Relaxed structures: Cu2NiSn

Hydrostatic pressure was applied to Cu2NiSn. The atoms and the lattice relaxed at each pressure.

Cu2NiSn (R3m), unstable to distortion according to a learned potential, relaxed in PBEsol:
{"group": "R3m", "cell": {"a": 4.225, "c": 20.722}, "sites": [["Cu", "3a", 0, 0, 0.1231], ["Cu", "3a", 0, 0, 0.3764], ["Cu", "3a", 0, 0, 0.7496], ["Cu", "3a", 0, 0, 0.8729], ["Ni", "3a", 0, 0, 0.2493], ["Ni", "3a", 0, 0, 0.6281], ["Sn", "3a", 0, 0, 0.505], ["Sn", "3a", 0, 0, 0.9956]]}

Cu2NiSn (R3m), unstable to distortion according to a learned potential, relaxed in HSE06:
{"group": "R3m", "cell": {"a": 4.265, "c": 20.923}, "sites": [["Cu", "3a", 0, 0, 0.1281], ["Cu", "3a", 0, 0, 0.2505], ["Cu", "3a", 0, 0, 0.6234], ["Cu", "3a", 0, 0, 0.877], ["Ni", "3a", 0, 0, 0.3708], ["Ni", "3a", 0, 0, 0.7512], ["Sn", "3a", 0, 0, 0.0059], ["Sn", "3a", 0, 0, 0.493]]}

Cu2NiSn (R3m), at 2.5 GPa, relaxed in r2SCAN:
{"group": "R3m", "cell": {"a": 4.219, "c": 20.693}, "sites": [["Cu", "3a", 0, 0, 0.1232], ["Cu", "3a", 0, 0, 0.3764], ["Cu", "3a", 0, 0, 0.7496], ["Cu", "3a", 0, 0, 0.8729], ["Ni", "3a", 0, 0, 0.2493], ["Ni", "3a", 0, 0, 0.628], ["Sn", "3a", 0, 0, 0.505], ["Sn", "3a", 0, 0, 0.9956]]}

Cu2NiSn (R3m), at 2.5 GPa, relaxed in HSE06:
{"group": "R3m", "cell": {"a": 4.239, "c": 20.793}, "sites": [["Cu", "3a", 0, 0, 0.128], ["Cu", "3a", 0, 0, 0.2505], ["Cu", "3a", 0, 0, 0.6234], ["Cu", "3a", 0, 0, 0.877], ["Ni", "3a", 0, 0, 0.371], ["Ni", "3a", 0, 0, 0.7511], ["Sn", "3a", 0, 0, 0.0058], ["Sn", "3a", 0, 0, 0.4933]]}

Cu2NiSn (R3m), at 5 GPa, relaxed in r2SCAN:
{"group": "R3m", "cell": {"a": 4.197, "c": 20.585}, "sites": [["Cu", "3a", 0, 0, 0.1232], ["Cu", "3a", 0, 0, 0.3764], ["Cu", "3a", 0, 0, 0.7497], ["Cu", "3a", 0, 0, 0.873], ["Ni", "3a", 0, 0, 0.2493], ["Ni", "3a", 0, 0, 0.6279], ["Sn", "3a", 0, 0, 0.5048], ["Sn", "3a", 0, 0, 0.9957]]}

Cu2NiSn (R3m), at 5 GPa, relaxed in PBEsol:
{"group": "R3m", "cell": {"a": 4.182, "c": 20.505}, "sites": [["Cu", "3a", 0, 0, 0.1269], ["Cu", "3a", 0, 0, 0.2502], ["Cu", "3a", 0, 0, 0.6237], ["Cu", "3a", 0, 0, 0.8769], ["Ni", "3a", 0, 0, 0.3721], ["Ni", "3a", 0, 0, 0.7507], ["Sn", "3a", 0, 0, 0.0042], ["Sn", "3a", 0, 0, 0.4953]]}

Cu2NiSn (R3m), at 5 GPa, relaxed in HSE06:
{"group": "R3m", "cell": {"a": 4.216, "c": 20.673}, "sites": [["Cu", "3a", 0, 0, 0.123], ["Cu", "3a", 0, 0, 0.3766], ["Cu", "3a", 0, 0, 0.7496], ["Cu", "3a", 0, 0, 0.8721], ["Ni", "3a", 0, 0, 0.2489], ["Ni", "3a", 0, 0, 0.6289], ["Sn", "3a", 0, 0, 0.5065], ["Sn", "3a", 0, 0, 0.9944]]}

Cu2NiSn (R3m), at 7.5 GPa, relaxed in r2SCAN:
{"group": "R3m", "cell": {"a": 4.178, "c": 20.485}, "sites": [["Cu", "3a", 0, 0, 0.1232], ["Cu", "3a", 0, 0, 0.3764], ["Cu", "3a", 0, 0, 0.7497], ["Cu", "3a", 0, 0, 0.8731], ["Ni", "3a", 0, 0, 0.2493], ["Ni", "3a", 0, 0, 0.6279], ["Sn", "3a", 0, 0, 0.5047], ["Sn", "3a", 0, 0, 0.9958]]}

Cu2NiSn (R3m), at 7.5 GPa, relaxed in PBEsol:
{"group": "R3m", "cell": {"a": 4.163, "c": 20.408}, "sites": [["Cu", "3a", 0, 0, 0.1232], ["Cu", "3a", 0, 0, 0.3763], ["Cu", "3a", 0, 0, 0.7498], ["Cu", "3a", 0, 0, 0.8731], ["Ni", "3a", 0, 0, 0.2493], ["Ni", "3a", 0, 0, 0.6279], ["Sn", "3a", 0, 0, 0.5046], ["Sn", "3a", 0, 0, 0.9959]]}

Cu2NiSn (R3m), at 7.5 GPa, relaxed in HSE06:
{"group": "R3m", "cell": {"a": 4.195, "c": 20.563}, "sites": [["Cu", "3a", 0, 0, 0.123], ["Cu", "3a", 0, 0, 0.3766], ["Cu", "3a", 0, 0, 0.7497], ["Cu", "3a", 0, 0, 0.8722], ["Ni", "3a", 0, 0, 0.2489], ["Ni", "3a", 0, 0, 0.6288], ["Sn", "3a", 0, 0, 0.5063], ["Sn", "3a", 0, 0, 0.9945]]}

Cu2NiSn (R3m), at 10 GPa, relaxed in r2SCAN:
{"group": "R3m", "cell": {"a": 4.159, "c": 20.392}, "sites": [["Cu", "3a", 0, 0, 0.1269], ["Cu", "3a", 0, 0, 0.2502], ["Cu", "3a", 0, 0, 0.6236], ["Cu", "3a", 0, 0, 0.8768], ["Ni", "3a", 0, 0, 0.3722], ["Ni", "3a", 0, 0, 0.7507], ["Sn", "3a", 0, 0, 0.0041], ["Sn", "3a", 0, 0, 0.4954]]}

Cu2NiSn (R3m), at 10 GPa, relaxed in PBEsol:
{"group": "R3m", "cell": {"a": 4.145, "c": 20.317}, "sites": [["Cu", "3a", 0, 0, 0.1232], ["Cu", "3a", 0, 0, 0.3763], ["Cu", "3a", 0, 0, 0.7498], ["Cu", "3a", 0, 0, 0.8732], ["Ni", "3a", 0, 0, 0.2493], ["Ni", "3a", 0, 0, 0.6278], ["Sn", "3a", 0, 0, 0.5045], ["Sn", "3a", 0, 0, 0.996]]}

Cu2NiSn (R3m), at 10 GPa, relaxed in HSE06:
{"group": "R3m", "cell": {"a": 4.175, "c": 20.461}, "sites": [["Cu", "3a", 0, 0, 0.123], ["Cu", "3a", 0, 0, 0.3766], ["Cu", "3a", 0, 0, 0.7497], ["Cu", "3a", 0, 0, 0.8723], ["Ni", "3a", 0, 0, 0.2489], ["Ni", "3a", 0, 0, 0.6287], ["Sn", "3a", 0, 0, 0.5061], ["Sn", "3a", 0, 0, 0.9947]]}
